Relaxed structures: Zn5SSe4

Biaxial strain was applied to Zn5SSe4 in the (11-20) plane. Positive strain is tensile. Indices refer to the conventional cell of the ordered crystal (R3m). On the cubic axes of the simpler crystal in which S and Se aren't told apart, (11-20) is of the type {110}. The atoms and the rest of the lattice relaxed, so that the only stress is the imposed one.

Zn5SSe4 (R3m), -2.4% biaxial strain in the (11-20) plane, relaxed in PBEsol:
{"group": "Cm", "cell": {"a": 6.668, "b": 4.023, "c": 15.878, "beta": 98.05}, "sites": [["S", "2a", 0.3499, 0, 0.042], ["Se", "2a", 0.0509, 0.5, 0.6451], ["Se", "2a", 0.1505, 0, 0.4419], ["Se", "2a", 0.2503, 0.5, 0.2387], ["Se", "2a", 0.4513, 0.5, 0.8483], ["Zn", "2a", 0.0952, 0.5, 0.798], ["Zn", "2a", 0.1949, 0, 0.5948], ["Zn", "2a", 0.2945, 0.5, 0.3915], ["Zn", "2a", 0.3942, 0, 0.1879], ["Zn", "2a", 0.4983, 0.5, 0.0017]]}

Zn5SSe4 (R3m), -2.4% biaxial strain in the (11-20) plane, relaxed in r2SCAN:
{"group": "Cm", "cell": {"a": 6.707, "b": 4.043, "c": 15.969, "beta": 98.05}, "sites": [["S", "2a", 0.3498, 0, 0.0422], ["Se", "2a", 0.0509, 0.5, 0.645], ["Se", "2a", 0.1503, 0, 0.4419], ["Se", "2a", 0.2501, 0.5, 0.2388], ["Se", "2a", 0.4512, 0.5, 0.8481], ["Zn", "2a", 0.0954, 0.5, 0.7979], ["Zn", "2a", 0.1951, 0, 0.5947], ["Zn", "2a", 0.2945, 0.5, 0.3916], ["Zn", "2a", 0.3943, 0, 0.1881], ["Zn", "2a", 0.4984, 0.5, 0.0014]]}

Zn5SSe4 (R3m), -1.2% biaxial strain in the (11-20) plane, relaxed in PBEsol:
{"group": "Cm", "cell": {"a": 6.75, "b": 3.982, "c": 16.073, "beta": 98.05}, "sites": [["S", "2a", 0.3487, 0, 0.0426], ["Se", "2a", 0.0497, 0.5, 0.6455], ["Se", "2a", 0.1489, 0, 0.4423], ["Se", "2a", 0.2482, 0.5, 0.2391], ["Se", "2a", 0.4505, 0.5, 0.8486], ["Zn", "2a", 0.0973, 0.5, 0.7975], ["Zn", "2a", 0.1965, 0, 0.5943], ["Zn", "2a", 0.2957, 0.5, 0.3911], ["Zn", "2a", 0.3949, 0, 0.1875], ["Zn", "2a", 0.4994, 0.5, 0.0012]]}

Zn5SSe4 (R3m), -1.2% biaxial strain in the (11-20) plane, relaxed in r2SCAN:
{"group": "Cm", "cell": {"a": 6.789, "b": 4.004, "c": 16.166, "beta": 98.05}, "sites": [["S", "2a", 0.3487, 0, 0.0428], ["Se", "2a", 0.0497, 0.5, 0.6454], ["Se", "2a", 0.1488, 0, 0.4423], ["Se", "2a", 0.2482, 0.5, 0.2392], ["Se", "2a", 0.4504, 0.5, 0.8485], ["Zn", "2a", 0.0973, 0.5, 0.7974], ["Zn", "2a", 0.1966, 0, 0.5943], ["Zn", "2a", 0.2958, 0.5, 0.3912], ["Zn", "2a", 0.395, 0, 0.1877], ["Zn", "2a", 0.4994, 0.5, 0.0009]]}

Zn5SSe4 (R3m), +1.2% biaxial strain in the (11-20) plane, relaxed in PBEsol:
{"group": "Cm", "cell": {"a": 6.914, "b": 3.91, "c": 16.464, "beta": 98.05}, "sites": [["S", "2a", 0.1531, 0.5, 0.9564], ["Se", "2a", 0.0511, 0, 0.1507], ["Se", "2a", 0.2549, 0, 0.7601], ["Se", "2a", 0.3536, 0.5, 0.557], ["Se", "2a", 0.4524, 0, 0.3538], ["Zn", "2a", 0.1035, 0.5, 0.8131], ["Zn", "2a", 0.202, 0, 0.6096], ["Zn", "2a", 0.3008, 0.5, 0.4065], ["Zn", "2a", 0.3995, 0, 0.2033], ["Zn", "2a", 0.4991, 0.5, 0.9997]]}

Zn5SSe4 (R3m), +1.2% biaxial strain in the (11-20) plane, relaxed in r2SCAN:
{"group": "Cm", "cell": {"a": 6.954, "b": 3.934, "c": 16.558, "beta": 98.05}, "sites": [["S", "2a", 0.153, 0.5, 0.9563], ["Se", "2a", 0.0511, 0, 0.1509], ["Se", "2a", 0.2548, 0, 0.7601], ["Se", "2a", 0.3535, 0.5, 0.557], ["Se", "2a", 0.4523, 0, 0.3539], ["Zn", "2a", 0.1035, 0.5, 0.8129], ["Zn", "2a", 0.2021, 0, 0.6095], ["Zn", "2a", 0.3009, 0.5, 0.4064], ["Zn", "2a", 0.3996, 0, 0.2034], ["Zn", "2a", 0.4993, 0.5, 0.9999]]}

Zn5SSe4 (R3m), +2.4% biaxial strain in the (11-20) plane, relaxed in PBEsol:
{"group": "Cm", "cell": {"a": 6.996, "b": 3.878, "c": 16.659, "beta": 98.05}, "sites": [["S", "2a", 0.1537, 0.5, 0.956], ["Se", "2a", 0.0519, 0, 0.1505], ["Se", "2a", 0.256, 0, 0.7598], ["Se", "2a", 0.3546, 0.5, 0.5567], ["Se", "2a", 0.4532, 0, 0.3536], ["Zn", "2a", 0.1027, 0.5, 0.8133], ["Zn", "2a", 0.2011, 0, 0.6099], ["Zn", "2a", 0.2998, 0.5, 0.4068], ["Zn", "2a", 0.3984, 0, 0.2036], ["Zn", "2a", 0.4987, 0.5, 0.0001]]}

Zn5SSe4 (R3m), +2.4% biaxial strain in the (11-20) plane, relaxed in r2SCAN:
{"group": "Cm", "cell": {"a": 7.036, "b": 3.904, "c": 16.755, "beta": 98.05}, "sites": [["S", "2a", 0.1535, 0.5, 0.9559], ["Se", "2a", 0.0519, 0, 0.1507], ["Se", "2a", 0.2558, 0, 0.7598], ["Se", "2a", 0.3544, 0.5, 0.5568], ["Se", "2a", 0.4532, 0, 0.3537], ["Zn", "2a", 0.1027, 0.5, 0.8131], ["Zn", "2a", 0.2012, 0, 0.6098], ["Zn", "2a", 0.2999, 0.5, 0.4067], ["Zn", "2a", 0.3986, 0, 0.2036], ["Zn", "2a", 0.499, 0.5, 0.0002]]}

Zn5SSe4 (R3m), +2.4% biaxial strain in the (11-20) plane, other dimensions held, relaxed in PBEsol:
{"group": "Cm", "cell": {"a": 6.996, "b": 3.944, "c": 16.659, "beta": 98.05}, "sites": [["S", "2a", 0.1529, 0.5, 0.9561], ["Se", "2a", 0.0513, 0, 0.1509], ["Se", "2a", 0.2548, 0, 0.7601], ["Se", "2a", 0.3536, 0.5, 0.557], ["Se", "2a", 0.4524, 0, 0.3539], ["Zn", "2a", 0.1034, 0.5, 0.813], ["Zn", "2a", 0.202, 0, 0.6096], ["Zn", "2a", 0.3008, 0.5, 0.4065], ["Zn", "2a", 0.3996, 0, 0.2033], ["Zn", "2a", 0.4994, 0.5, 0.9999]]}

Zn5SSe4 (R3m), +2.4% biaxial strain in the (11-20) plane, other dimensions held, relaxed in r2SCAN:
{"group": "Cm", "cell": {"a": 7.036, "b": 3.967, "c": 16.755, "beta": 98.05}, "sites": [["S", "2a", 0.1528, 0.5, 0.956], ["Se", "2a", 0.0513, 0, 0.151], ["Se", "2a", 0.2547, 0, 0.7601], ["Se", "2a", 0.3535, 0.5, 0.5571], ["Se", "2a", 0.4524, 0, 0.354], ["Zn", "2a", 0.1033, 0.5, 0.8128], ["Zn", "2a", 0.202, 0, 0.6095], ["Zn", "2a", 0.3008, 0.5, 0.4064], ["Zn", "2a", 0.3997, 0, 0.2034], ["Zn", "2a", 0.4995, 0.5, 0.0001]]}
